Relaxed structures from a DFT study of Na on As's site in As2Se3 (P21/c)

They can include metastable forms and reference structures, such as a clean host or a free molecule. Learned potentials proposed many of the starting structures, and made any amorphous part.

A periodic cell (As23NaSe36, charge +2), relaxed in DD-RSH-CAM:
60
Lattice="0 9.9959 0 0.1042 0 12.0943 12.9675 0 0.0064" pbc="T T T"
As 3.781 6.85 0.141
As 12.44 6.853 0.133
As 8.084 6.752 0.167
Se 4.44 8.849 1.24
Se 8.722 8.774 1.234
Se 0.07 8.908 1.155
Se 1.843 2.089 1.444
Se 6.317 2.084 1.547
Se 10.583 2.065 1.501
Se 6.541 5.915 1.845
Se 10.947 5.94 1.804
Se 2.224 6.018 1.823
As 1.629 8.111 2.822
As 5.975 7.998 2.887
As 10.316 7.995 2.852
As 0.27 2.926 3.072
As 9.137 3.006 3.257
As 4.987 3.08 3.292
Se 12.736 0.829 4.07
Se 4.351 0.937 4.191
Se 8.714 0.885 4.299
Se 8.954 6.921 4.551
Se 0.283 7.045 4.555
Se 4.548 6.986 4.571
Se 10.732 3.846 4.845
Se 1.83 3.59 5.049
Se 6.553 3.76 4.968
As 11.551 1.857 5.867
As 2.904 1.549 5.986
As 7.152 1.679 5.971
As 10.312 8.103 6.16
As 1.658 8.245 6.164
As 5.962 8.155 6.166
Se 0.366 3.242 6.86
Se 6.542 6.136 7.287
Se 11.009 6.139 7.29
Se 2.314 6.245 7.252
Se 4.204 2.885 7.545
Se 8.533 2.825 7.632
Se 8.681 8.935 7.777
Se 0.165 9.085 7.91
Se 4.492 9.101 7.861
As 8.137 6.889 8.919
As 3.869 7.043 8.916
As 12.553 6.988 8.925
Na 10.587 0.682 8.994
As 7.045 1.931 9.332
As 2.825 2.064 9.374
Se 10.957 3.866 10.337
Se 6.52 4.076 10.268
Se 2.463 4.239 10.343
Se 12.533 2.174 10.606
Se 6.819 7.96 10.641
Se 11.099 7.96 10.606
Se 2.505 8.072 10.636
Se 4.356 1.248 11.033
Se 8.576 1.181 11.045
As 5.039 3.309 12.03
As 9.293 3.252 12.015
As 0.85 3.643 12.024

A periodic cell (As23NaSe36, charge +1, net moment 1 μB), relaxed in DD-RSH-CAM:
60
Lattice="0 9.9959 0 0.1042 0 12.0943 12.9675 0 0.0064" pbc="T T T"
As 0.761 3.539 0.01
As 3.783 6.83 0.124
As 12.445 6.827 0.114
As 8.09 6.733 0.159
Se 0.053 8.889 1.133
Se 4.454 8.845 1.194
Se 8.732 8.769 1.203
Se 10.522 2.029 1.536
Se 2.004 2.082 1.48
Se 6.261 2.089 1.52
Se 6.542 5.918 1.84
Se 10.959 5.943 1.804
Se 2.229 6.041 1.815
As 10.32 8.005 2.836
As 1.632 8.145 2.801
As 5.98 8.014 2.858
As 0.519 3 3.175
As 9.113 3.009 3.264
As 4.88 3.059 3.266
Se 12.915 0.869 4.086
Se 4.268 0.948 4.219
Se 8.581 0.892 4.249
Se 8.96 6.928 4.535
Se 0.294 7.078 4.532
Se 4.556 7.015 4.553
Se 10.749 3.788 4.845
Se 2.018 3.74 4.931
Se 6.439 3.773 4.943
As 2.721 1.674 5.94
As 7.056 1.699 5.938
As 11.554 1.793 5.859
As 10.332 8.093 6.151
As 5.97 8.177 6.158
As 1.661 8.259 6.165
Se 0.124 2.981 7.184
Se 6.574 6.146 7.249
Se 11.028 6.104 7.246
Se 2.305 6.231 7.221
Se 4.099 2.905 7.542
Se 8.466 2.842 7.58
Se 8.724 8.936 7.78
Se 0.15 9.06 7.906
Se 4.49 9.072 7.858
Na 10.595 0.91 8.836
As 8.159 6.882 8.899
As 12.558 6.95 8.899
As 3.871 7.001 8.887
As 7.003 1.937 9.295
As 2.746 2.031 9.342
Se 11.044 3.635 10.345
Se 6.5 4.071 10.253
Se 2.329 4.189 10.308
Se 6.826 7.926 10.623
Se 11.108 7.93 10.581
Se 2.512 8.035 10.609
Se 12.541 1.924 10.889
Se 8.521 1.13 10.991
Se 4.321 1.252 10.986
As 9.295 3.164 11.99
As 4.999 3.301 11.996

A periodic cell (As23NaSe36), relaxed in DD-RSH-CAM:
60
Lattice="0 9.9959 0 0.1042 0 12.0943 12.9675 0 0.0064" pbc="T T T"
As 0.832 3.582 0.044
As 3.778 6.847 0.133
As 12.441 6.805 0.138
As 8.085 6.738 0.175
Se 0.017 8.899 1.121
Se 8.746 8.782 1.197
Se 4.452 8.879 1.174
Se 2.104 2.097 1.437
Se 6.273 2.066 1.514
Se 10.502 2.016 1.564
Se 10.955 5.942 1.842
Se 2.244 6.082 1.843
Se 6.53 5.949 1.856
As 1.611 8.202 2.794
As 10.315 8.018 2.85
As 5.972 8.063 2.85
As 0.63 3.036 3.145
As 4.85 3.049 3.248
As 9.116 3.029 3.28
Se 0.103 0.897 4.03
Se 8.48 0.91 4.207
Se 4.243 0.965 4.248
Se 8.945 6.945 4.543
Se 0.293 7.128 4.532
Se 4.554 7.076 4.556
Se 10.806 3.71 4.83
Se 2.145 3.864 4.808
Se 6.405 3.807 4.924
As 11.535 1.655 5.808
As 7.019 1.741 5.931
As 2.608 1.815 5.905
As 10.347 8.072 6.167
As 5.97 8.229 6.167
As 1.635 8.293 6.197
Se 11.001 6.048 7.237
Se 2.304 6.239 7.2
Se 6.577 6.186 7.238
Se 12.867 2.567 7.457
Se 4.058 2.946 7.522
Se 8.499 2.864 7.536
Se 8.771 8.948 7.81
Se 0.097 8.992 7.95
Se 4.48 9.083 7.875
Na 10.72 1.007 8.81
As 12.545 6.849 8.896
As 8.165 6.888 8.899
As 3.857 7 8.879
As 2.74 2.049 9.322
As 7.049 1.966 9.259
Se 6.552 4.081 10.254
Se 2.334 4.206 10.28
Se 11.067 3.65 10.426
Se 6.831 7.927 10.628
Se 11.111 7.867 10.581
Se 2.493 8.021 10.605
Se 8.567 1.139 10.947
Se 4.371 1.266 10.921
Se 12.558 1.954 11.029
As 9.29 3.154 12.024
As 5.032 3.286 11.988

A periodic cell (As23NaSe36, charge -2), relaxed in DD-RSH-CAM:
60
Lattice="0 9.9959 0 0.1042 0 12.0943 12.9675 0 0.0064" pbc="T T T"
As 12.335 6.721 0.143
As 3.752 6.754 0.173
As 8.113 6.796 0.171
Se 0.076 8.789 1.154
Se 4.367 8.818 1.19
Se 8.741 8.859 1.186
Se 6.23 2.053 1.446
Se 10.587 2.024 1.491
Se 2.113 2.055 1.468
Se 2.219 5.931 1.852
Se 6.57 5.994 1.862
Se 10.817 5.963 1.866
As 1.589 8.035 2.846
As 5.952 8.096 2.845
As 10.302 8.086 2.848
As 0.717 3.029 3.117
As 4.812 2.998 3.204
As 9.2 3.005 3.2
Se 0.105 0.934 4.092
Se 8.534 0.928 4.218
Se 4.315 0.937 4.294
Se 0.24 7.014 4.589
Se 4.615 7.068 4.589
Se 8.917 7.083 4.575
Se 10.772 3.748 4.837
Se 6.427 3.839 4.82
Se 2.266 3.858 4.78
As 7.05 1.826 5.905
As 11.602 1.75 5.876
As 2.69 1.853 5.951
As 1.61 8.197 6.21
As 10.347 8.207 6.19
As 5.978 8.257 6.214
Se 6.694 6.23 7.244
Se 10.9 6.148 7.252
Se 2.279 6.159 7.254
Se 12.957 2.861 7.392
Se 8.48 2.997 7.522
Se 4.085 2.99 7.559
Se 0.107 8.985 7.935
Se 4.443 9.026 7.915
Se 8.834 9.079 7.882
As 3.851 6.915 8.903
As 12.445 6.881 8.942
As 8.24 6.991 8.93
Na 11.033 1.603 9.131
As 2.609 1.938 9.271
As 7.097 2.045 9.271
Se 2.1 4.049 10.235
Se 6.465 4.117 10.278
Se 11.08 4.192 10.521
Se 2.485 7.93 10.629
Se 6.832 7.98 10.64
Se 11.115 7.992 10.635
Se 0.254 1.01 10.839
Se 4.3 1.209 10.87
Se 8.709 1.337 10.905
As 0.552 3.032 11.881
As 4.912 3.224 11.948
As 9.447 3.393 11.971

A periodic cell (As23NaSe36, charge -1, net moment 1 μB), relaxed in DD-RSH-CAM:
60
Lattice="0 9.9959 0 0.1042 0 12.0943 12.9675 0 0.0064" pbc="T T T"
As 12.323 6.725 0.119
As 3.737 6.775 0.15
As 8.095 6.796 0.162
Se 0.012 8.808 1.124
Se 4.375 8.824 1.181
Se 8.731 8.847 1.193
Se 1.961 1.997 1.434
Se 10.612 2.041 1.513
Se 6.262 2.087 1.474
Se 2.192 5.968 1.828
Se 6.552 5.981 1.847
Se 10.823 5.956 1.853
As 1.583 8.077 2.802
As 5.949 8.078 2.838
As 10.292 8.067 2.851
As 0.596 2.972 3.142
As 4.869 3.036 3.223
As 9.277 3.001 3.273
Se 0.059 0.869 4.148
Se 8.595 0.923 4.261
Se 4.33 0.951 4.252
Se 0.252 7.03 4.549
Se 8.914 7.039 4.569
Se 4.596 7.069 4.582
Se 2.144 3.802 4.803
Se 10.845 3.709 4.945
Se 6.46 3.829 4.86
As 11.582 1.66 5.949
As 2.753 1.806 5.926
As 7.085 1.804 5.934
As 1.615 8.207 6.191
As 10.337 8.173 6.179
As 5.977 8.253 6.196
Se 2.288 6.167 7.219
Se 6.678 6.232 7.247
Se 10.887 6.125 7.263
Se 4.162 3.015 7.502
Se 12.948 2.694 7.559
Se 8.495 2.987 7.557
Se 0.091 8.971 7.917
Se 4.44 9.04 7.889
Se 8.822 9.075 7.858
As 3.846 6.936 8.883
As 12.441 6.873 8.932
As 8.228 6.996 8.927
Na 10.78 1.481 9.123
As 2.776 1.98 9.233
As 7.072 2.056 9.303
Se 2.176 4.069 10.24
Se 6.458 4.146 10.286
Se 11.014 4.15 10.461
Se 2.474 7.944 10.604
Se 6.824 7.995 10.633
Se 11.088 7.973 10.612
Se 0.226 1.123 10.68
Se 4.366 1.234 10.9
Se 8.629 1.339 10.987
As 0.555 3.139 11.835
As 4.947 3.263 11.979
As 9.432 3.411 12.004
